Orthorhombic HfSiTe4 from first principles

HfSiTe4 was modelled from HfGeTe4 (Cmc21) by replacing Ge by Si.

The geometry is from PBE+D3(BJ) (GPAW, 450 eV cutoff) under symmetry constraints. Single-point runs followed with the hybrid r2SCANh (VASP) and mBJ (VASP).

Computing times, on virtual CPUs of a shared server
Method | k-points | One run
PBE+D3(BJ) (GPAW) | 6×6×2 | 4 min on 2 CPUs
mBJ (VASP) | 6×6×2 | not given
r2SCANh (VASP) | 4×4×1 | not given
One run is the wall time to compute the 12-atom cell from scratch, at fixed geometry with those k-points, plus any analysis of its bands, orbitals and charges, which differs between methods.

The r2SCANh k-mesh misses a band edge, which was reached by a step of 0.20 eV along the PBE+D3(BJ) bands. Spin-orbit coupling is left out of the properties listed below, though the crystal holds Te.

The crystal is orthorhombic (Cmc21). Its primitive cell in fractional coordinates:
a, b, c = 3.929, 7.977, 10.771 Å; α, β, γ = 90°, 90°, 75.74°
Si 0.2313 0.5374 0.5373
Si 0.7687 0.4626 0.0373
Te 0.2825 0.435 0.3048
Te 0.3787 0.2426 0.0047
Te 0.7175 0.565 0.8048
Te 0.9878 0.0244 0.759
Te 0.1012 0.7976 0.0348
Te 0.8988 0.2024 0.5348
Te 0.0122 0.9756 0.259
Te 0.6213 0.7574 0.5047
Hf 0.3486 0.3029 0.7273
Hf 0.6514 0.6971 0.2273

Hf has 1 Si at 2.73 and 7 Te at 2.93 to 3.02 Å.

Property | Method and value
Band gap (eV) | PBE+D3(BJ) gives 0.21, r2SCANh gives 0.81, mBJ gives 0.51
Formation energy (eV/atom) | PBE+D3(BJ) gives −0.438
Volume per atom (Å³) | PBE+D3(BJ) gives 27.27
Harmonic-mean hole mass (m_e) | mBJ gives 0.59

The PBE+D3(BJ) gap is so narrow that the bands may be crossed or inverted. Local-orbital rev-vdW-DF2 in the program CP2K disagrees on the volume per atom, giving 29.28 Å³.